Relaxed structures: GeSi4

In GeSi4, every Ge atom was replaced by C or Sn. Each began in the structure of GeSi4, and the atoms and the lattice relaxed within its symmetry.

GeSi4 (Imm2), relaxed in r2SCAN (VASP):
{"group": "Imm2", "cell": {"a": 3.876, "b": 19.374, "c": 5.479}, "sites": [["Ge", "4d", 0, 0.3992, 0.2498], ["Si", "2a", 0, 0, 0.2496], ["Si", "2b", 0, 0.5, 0.5042], ["Si", "4d", 0, 0.1, 0.494], ["Si", "4d", 0, 0.2, 0.2502], ["Si", "4d", 0, 0.2982, 0.504]]}

GeSi4 (Imm2), relaxed in PBEsol (VASP):
{"group": "Imm2", "cell": {"a": 3.874, "b": 19.359, "c": 5.474}, "sites": [["Ge", "4d", 0, 0.3992, 0.7501], ["Si", "2a", 0, 0, 0.7504], ["Si", "2b", 0, 0.5, 0.4958], ["Si", "4d", 0, 0.1, 0.5059], ["Si", "4d", 0, 0.2, 0.7498], ["Si", "4d", 0, 0.2982, 0.496]]}

CSi4 (Imm2), relaxed in r2SCAN (VASP):
{"group": "Imm2", "cell": {"a": 3.5, "b": 17.628, "c": 5.043}, "sites": [["C", "4d", 0, 0.0921, 0.749], ["Si", "2a", 0, 0, 0.5428], ["Si", "2b", 0, 0.5, 0.7511], ["Si", "4d", 0, 0.1815, 0.5344], ["Si", "4d", 0, 0.2998, 0.7454], ["Si", "4d", 0, 0.4008, 0.4492]]}

CSi4 (Imm2), relaxed in PBEsol (VASP):
{"group": "Imm2", "cell": {"a": 3.48, "b": 17.608, "c": 5.043}, "sites": [["C", "4d", 0, 0.0917, 0.2493], ["Si", "2a", 0, 0, 0.455], ["Si", "2b", 0, 0.5, 0.2488], ["Si", "4d", 0, 0.1806, 0.464], ["Si", "4d", 0, 0.2995, 0.2568], ["Si", "4d", 0, 0.4008, 0.553]]}

SnSi4 (Imm2), relaxed in r2SCAN (VASP):
{"group": "Imm2", "cell": {"a": 3.995, "b": 19.965, "c": 5.675}, "sites": [["Si", "2a", 0, 0, 0.481], ["Si", "2b", 0, 0.5, 0.7527], ["Si", "4d", 0, 0.2088, 0.4798], ["Si", "4d", 0, 0.2993, 0.7478], ["Si", "4d", 0, 0.4001, 0.5302], ["Sn", "4d", 0, 0.104, 0.7503]]}

SnSi4 (Imm2), relaxed in PBEsol (VASP):
{"group": "Imm2", "cell": {"a": 3.99, "b": 19.928, "c": 5.659}, "sites": [["Si", "2a", 0, 0, 0.4814], ["Si", "2b", 0, 0.5, 0.753], ["Si", "4d", 0, 0.209, 0.4794], ["Si", "4d", 0, 0.2994, 0.7483], ["Si", "4d", 0, 0.4001, 0.5301], ["Sn", "4d", 0, 0.1043, 0.7501]]}

SnSi4 (Imm2), held on the lattice of GeSi4, relaxed in r2SCAN (VASP):
{"group": "Imm2", "cell": {"a": 3.879, "b": 19.374, "c": 5.476}, "sites": [["Si", "2a", 0, 0, 0.4818], ["Si", "2b", 0, 0.5, 0.7538], ["Si", "4d", 0, 0.2097, 0.4782], ["Si", "4d", 0, 0.2997, 0.7491], ["Si", "4d", 0, 0.4004, 0.531], ["Sn", "4d", 0, 0.1048, 0.7489]]}

SnSi4 (Imm2), held on the lattice of GeSi4, relaxed in PBEsol (VASP):
{"group": "Imm2", "cell": {"a": 3.878, "b": 19.356, "c": 5.47}, "sites": [["Si", "2a", 0, 0, 0.483], ["Si", "2b", 0, 0.5, 0.7545], ["Si", "4d", 0, 0.2102, 0.4776], ["Si", "4d", 0, 0.3, 0.7497], ["Si", "4d", 0, 0.4005, 0.5307], ["Sn", "4d", 0, 0.1053, 0.7483]]}
